Relaxed structures: CuGaO2

Hydrostatic pressure was applied to CuGaO2. The atoms and the lattice relaxed at each pressure.

CuGaO2 (P3m1), spin-polarized, unstable to distortion according to a learned potential, relaxed in PBE (Quantum ESPRESSO):
{"group": "P3m1", "cell": {"a": 3.236, "c": 5.499}, "sites": [["Cu", "1a", 0, 0, 0.4928], ["Ga", "1c", "2/3", "1/3", 0.0168], ["O", "1a", 0, 0, 0.8989], ["O", "1c", "2/3", "1/3", 0.3522]]}

CuGaO2 (P3m1), at 2 GPa, spin-polarized, relaxed in PBE (Quantum ESPRESSO):
{"group": "P3m1", "cell": {"a": 3.209, "c": 5.482}, "sites": [["Cu", "1a", 0, 0, 0.4978], ["Ga", "1c", "2/3", "1/3", 0.0164], ["O", "1a", 0, 0, 0.8956], ["O", "1c", "2/3", "1/3", 0.3508]]}

CuGaO2 (P3m1), at 4 GPa, spin-polarized, relaxed in PBE (Quantum ESPRESSO):
{"group": "P3m1", "cell": {"a": 3.187, "c": 5.469}, "sites": [["Cu", "1a", 0, 0, 0.5014], ["Ga", "1c", "2/3", "1/3", 0.0162], ["O", "1a", 0, 0, 0.8932], ["O", "1c", "2/3", "1/3", 0.3498]]}

CuGaO2 (P3m1), at 6 GPa, relaxed in PBE (Quantum ESPRESSO):
{"group": "P3m1", "cell": {"a": 3.158, "c": 5.472}, "sites": [["Cu", "1a", 0, 0, 0.5059], ["Ga", "1c", "2/3", "1/3", 0.0164], ["O", "1a", 0, 0, 0.8903], ["O", "1c", "2/3", "1/3", 0.3479]]}
